Relaxed structures: SrCaSb

In SrCaSb, a fraction x of the Sr atoms was replaced by Ba. Every composition used one cell of 12 atoms with 4 of these sites, and the atoms and the lattice relaxed.

SrCaSb (I4/mmm), relaxed in vdW-DF2 (VASP):
{"group": "I4/mmm", "cell": {"a": 4.975, "c": 17.595}, "sites": [["Ca", "4c", 0, 0.5, 0], ["Sb", "4e", 0, 0, 0.3683], ["Sr", "4e", 0, 0, 0.1729]]}

SrCaSb (I4/mmm), relaxed in r2SCAN+SOC (our DFT code):
{"group": "I4/mmm", "cell": {"a": 4.891, "c": 17.339}, "sites": [["Ca", "4c", 0, 0.5, 0], ["Sb", "4e", 0, 0, 0.3693], ["Sr", "4e", 0, 0, 0.1742]]}

SrCaSb (I4/mmm), relaxed in HISS+SOC (our DFT code):
{"group": "I4/mmm", "cell": {"a": 4.897, "c": 17.322}, "sites": [["Ca", "4c", 0, 0.5, 0], ["Sb", "4e", 0, 0, 0.3688], ["Sr", "4e", 0, 0, 0.1741]]}

BaSr3Ca4Sb4 (Amm2), relaxed in PBEsol (our DFT code):
{"group": "Amm2", "cell": {"a": 6.866, "b": 6.867, "c": 17.324}, "sites": [["Ba", "2a", 0, 0, 0.1768], ["Ca", "8f", 0.2499, 0.2499, 0.9994], ["Sb", "2a", 0, 0, 0.3733], ["Sb", "2a", 0, 0, 0.6294], ["Sb", "2b", 0.5, 0, 0.1286], ["Sb", "2b", 0.5, 0, 0.8684], ["Sr", "2a", 0, 0, 0.8262], ["Sr", "2b", 0.5, 0, 0.3256], ["Sr", "2b", 0.5, 0, 0.6741]]}

BaSr3Ca4Sb4 (Amm2), relaxed in HSE06 (our DFT code):
{"group": "Amm2", "cell": {"a": 6.971, "b": 6.972, "c": 17.533}, "sites": [["Ba", "2a", 0, 0, 0.1762], ["Ca", "8f", 0.2498, 0.25, 0.9993], ["Sb", "2a", 0, 0, 0.373], ["Sb", "2a", 0, 0, 0.6298], ["Sb", "2b", 0.5, 0, 0.129], ["Sb", "2b", 0.5, 0, 0.8678], ["Sr", "2a", 0, 0, 0.8271], ["Sr", "2b", 0.5, 0, 0.3265], ["Sr", "2b", 0.5, 0, 0.6733]]}

BaSrCa2Sb2 (I4mm), relaxed in r2SCAN (our DFT code):
{"group": "I4mm", "cell": {"a": 4.959, "c": 17.727}, "sites": [["Ba", "2a", 0, 0, 0.8248], ["Ca", "4b", 0, 0.5, 0.0014], ["Sb", "2a", 0, 0, 0.3727], ["Sb", "2a", 0, 0, 0.6278], ["Sr", "2a", 0, 0, 0.1719]]}

BaSrCa2Sb2 (I4mm), relaxed in PBEsol (our DFT code):
{"group": "I4mm", "cell": {"a": 4.883, "c": 17.494}, "sites": [["Ba", "2a", 0, 0, 0.8241], ["Ca", "4b", 0, 0.5, 0.0012], ["Sb", "2a", 0, 0, 0.3727], ["Sb", "2a", 0, 0, 0.6277], ["Sr", "2a", 0, 0, 0.1731]]}

BaSrCa2Sb2 (I4mm), relaxed in vdW-DF2 (VASP):
{"group": "I4mm", "cell": {"a": 5.046, "c": 18.011}, "sites": [["Ba", "2a", 0, 0, 0.8258], ["Ca", "4b", 0, 0.5, 0.0016], ["Sb", "2a", 0, 0, 0.3719], ["Sb", "2a", 0, 0, 0.6287], ["Sr", "2a", 0, 0, 0.1704]]}

BaSrCa2Sb2 (I4mm), relaxed in r2SCAN+SOC (our DFT code):
{"group": "I4mm", "cell": {"a": 4.958, "c": 17.724}, "sites": [["Ba", "2a", 0, 0, 0.8248], ["Ca", "4b", 0, 0.5, 0.0014], ["Sb", "2a", 0, 0, 0.3727], ["Sb", "2a", 0, 0, 0.6277], ["Sr", "2a", 0, 0, 0.1719]]}

BaSrCa2Sb2 (I4mm), relaxed in HISS+SOC (our DFT code):
{"group": "I4mm", "cell": {"a": 4.961, "c": 17.712}, "sites": [["Ba", "2a", 0, 0, 0.825], ["Ca", "4b", 0, 0.5, 0.0014], ["Sb", "2a", 0, 0, 0.372], ["Sb", "2a", 0, 0, 0.6284], ["Sr", "2a", 0, 0, 0.1718]]}

BaSrCa2Sb2 (I4mm), relaxed in HSE06 (our DFT code):
{"group": "I4mm", "cell": {"a": 4.961, "c": 17.727}, "sites": [["Ba", "2a", 0, 0, 0.8248], ["Ca", "4b", 0, 0.5, 0.0014], ["Sb", "2a", 0, 0, 0.3723], ["Sb", "2a", 0, 0, 0.6282], ["Sr", "2a", 0, 0, 0.1719]]}

Ba3SrCa4Sb4 (Amm2), relaxed in PBEsol (our DFT code):
{"group": "Amm2", "cell": {"a": 6.939, "b": 6.939, "c": 17.664}, "sites": [["Ba", "2a", 0, 0, 0.1751], ["Ba", "2a", 0, 0, 0.824], ["Ba", "2b", 0.5, 0, 0.6758], ["Ca", "8f", 0.2498, 0.2499, 0.9994], ["Sb", "2a", 0, 0, 0.3732], ["Sb", "2a", 0, 0, 0.6238], ["Sb", "2b", 0.5, 0, 0.1284], ["Sb", "2b", 0.5, 0, 0.8741], ["Sr", "2b", 0.5, 0, 0.3278]]}

Ba3SrCa4Sb4 (Amm2), relaxed in HSE06 (our DFT code):
{"group": "Amm2", "cell": {"a": 7.054, "b": 7.056, "c": 17.937}, "sites": [["Ba", "2a", 0, 0, 0.1739], ["Ba", "2a", 0, 0, 0.8255], ["Ba", "2b", 0.5, 0, 0.6745], ["Ca", "8f", 0.2495, 0.2499, 0.9993], ["Sb", "2a", 0, 0, 0.3727], ["Sb", "2a", 0, 0, 0.6242], ["Sb", "2b", 0.5, 0, 0.1289], ["Sb", "2b", 0.5, 0, 0.8735], ["Sr", "2b", 0.5, 0, 0.3297]]}

BaCaSb (I4/mmm), relaxed in r2SCAN (our DFT code):
{"group": "I4/mmm", "cell": {"a": 5.011, "c": 18.087}, "sites": [["Ba", "4e", 0, 0, 0.1736], ["Ca", "4c", 0, 0.5, 0], ["Sb", "4e", 0, 0, 0.3752]]}

BaCaSb (I4/mmm), relaxed in PBEsol (our DFT code):
{"group": "I4/mmm", "cell": {"a": 4.931, "c": 17.831}, "sites": [["Ba", "4e", 0, 0, 0.1746], ["Ca", "4c", 0, 0.5, 0], ["Sb", "4e", 0, 0, 0.3749]]}

BaCaSb (I4/mmm), relaxed in r2SCAN+SOC (our DFT code):
{"group": "I4/mmm", "cell": {"a": 5.01, "c": 18.081}, "sites": [["Ba", "4e", 0, 0, 0.1737], ["Ca", "4c", 0, 0.5, 0], ["Sb", "4e", 0, 0, 0.3752]]}

BaCaSb (started in I4/mmm), relaxed in HISS+SOC (our DFT code):
{"group": "Fmmm", "cell": {"a": 7.095, "b": 7.098, "c": 18.141}, "sites": [["Ba", "8i", 0, 0, 0.1728], ["Ca", "8e", 0.25, 0.25, 0], ["Sb", "8i", 0, 0, 0.3743]]}

BaCaSb (started in I4/mmm), relaxed in HSE06 (our DFT code):
{"group": "Fmmm", "cell": {"a": 7.095, "b": 7.099, "c": 18.158}, "sites": [["Ba", "8i", 0, 0, 0.1728], ["Ca", "8e", 0.25, 0.25, 0], ["Sb", "8i", 0, 0, 0.3745]]}
